Relaxed structures: Ag6InSn

Biaxial strain was applied to Ag6InSn in the (001) plane. Positive strain is tensile. The atoms and the rest of the lattice relaxed, so that the only stress is the imposed one.

Ag6InSn (P4/mmm), relaxed in PBE (VASP):
{"group": "P4/mmm", "cell": {"a": 4.29, "c": 8.357}, "sites": [["Ag", "1c", 0.5, 0.5, 0], ["Ag", "1d", 0.5, 0.5, 0.5], ["Ag", "4i", 0, 0.5, 0.2516], ["In", "1b", 0, 0, 0.5], ["Sn", "1a", 0, 0, 0]]}

Ag6InSn (P4/mmm), -1.5% biaxial strain in the (001) plane, relaxed in PBE (VASP):
{"group": "P4/mmm", "cell": {"a": 4.226, "c": 8.559}, "sites": [["Ag", "1c", 0.5, 0.5, 0], ["Ag", "1d", 0.5, 0.5, 0.5], ["Ag", "4i", 0, 0.5, 0.2516], ["In", "1b", 0, 0, 0.5], ["Sn", "1a", 0, 0, 0]]}

Ag6InSn (P4/mmm), +1.5% biaxial strain in the (001) plane, relaxed in PBE (VASP):
{"group": "P4/mmm", "cell": {"a": 4.355, "c": 8.146}, "sites": [["Ag", "1c", 0.5, 0.5, 0], ["Ag", "1d", 0.5, 0.5, 0.5], ["Ag", "4i", 0, 0.5, 0.2517], ["In", "1b", 0, 0, 0.5], ["Sn", "1a", 0, 0, 0]]}

Ag6InSn (P4/mmm), +3% biaxial strain in the (001) plane, relaxed in PBE (VASP):
{"group": "P4/mmm", "cell": {"a": 4.419, "c": 7.971}, "sites": [["Ag", "1c", 0.5, 0.5, 0], ["Ag", "1d", 0.5, 0.5, 0.5], ["Ag", "4i", 0, 0.5, 0.2518], ["In", "1b", 0, 0, 0.5], ["Sn", "1a", 0, 0, 0]]}

Ag6InSn (P4/mmm), +3% biaxial strain in the (001) plane, other dimensions held, relaxed in PBE (VASP):
{"group": "P4/mmm", "cell": {"a": 4.419, "c": 8.356}, "sites": [["Ag", "1c", 0.5, 0.5, 0], ["Ag", "1d", 0.5, 0.5, 0.5], ["Ag", "4i", 0, 0.5, 0.2519], ["In", "1b", 0, 0, 0.5], ["Sn", "1a", 0, 0, 0]]}
